Trigonal Cu4GaTe5 from first principles

The starting structure is a calculated one from the Alexandria database (agm006125234).

Our DFT code relaxed the cell in r2SCAN, with our DFT code's soft PAW datasets, plane waves to 500 eV, Gaussian smearing of 0.1 eV. That geometry also served for the hybrid HSE06 (our DFT code). A copy was also relaxed with PBEsol (our DFT code) and the machine-learned potential PET-OMAD-S.

Computing times, on virtual CPUs of a shared AMD EPYC server
Method | k-points | One run
r2SCAN (our DFT code) | 9×9×9 | 2.5 min on 2 CPUs
r2SCAN (VASP) | 9×9×9 | not given
PBEsol (our DFT code) | 9×9×9 | 3 min on 4 CPUs
OFR2 (VASP) | 9×9×9 | not given
MVS (VASP) | 9×9×9 | not given
r2SCAN+SOC (our DFT code) | 9×9×9 | 2.4 min on 6 CPUs
HSE06 (our DFT code) | 9×9×9 | 2.3 min on 16 CPUs
PET-OMAD-S | n/a | under 1 s on 1 CPU
One run is the wall time to compute the 10-atom cell from scratch, at fixed geometry with those k-points, plus any analysis of its bands, orbitals and charges, which differs between methods.

HSE06 tends to make a metal's bands too wide and its moments too large, so a GGA is often nearer to measurement. The density of states is a broadened average over interpolated bands, and can be 20% or more from the value at the Fermi level itself.

The crystal is trigonal (R3m). Its primitive cell in extended XYZ format, in Å:
10
Lattice="-2.0919 3.6233 0 4.1838 0 0 -2.0919 -1.2078 -17.0745" pbc="T T T"
Cu 0 0 -0.01
Cu 0 0 -9.966
Cu 2.092 1.208 -3.312
Cu 0 2.416 -6.655
Ga -2.092 1.208 -13.258
Te 0 0 -7.425
Te 2.092 1.208 -0.783
Te -2.092 1.208 -10.685
Te 0 2.416 -4.112
Te 0 2.416 -14.47

Formation energy (eV/atom): r2SCAN gives −0.148, PBEsol gives −0.063, PET-OMAD-S gives −0.035
Volume per atom (Å³): r2SCAN gives 25.88, PBEsol gives 25.21, PET-OMAD-S gives 25.50
Bulk modulus (GPa): PBEsol gives 61, PET-OMAD-S gives 57
Density of states at E_F (states/eV per atom): r2SCAN gives 0.56, HSE06 gives 0.48, PBEsol gives 0.55
Shear modulus (GPa): PBEsol gives 10, PET-OMAD-S gives 8
Debye temperature from elasticity (K): PBEsol gives 141, PET-OMAD-S gives 133
Highest phonon at Γ (cm⁻¹): PBEsol gives 237, PET-OMAD-S gives 235

It has no band gap in r2SCAN, and the states at the Fermi level are mainly Te p and Cu d. It has none in HSE06 either.

At 0 K, PBEsol finds no imaginary vibration at the zone centre.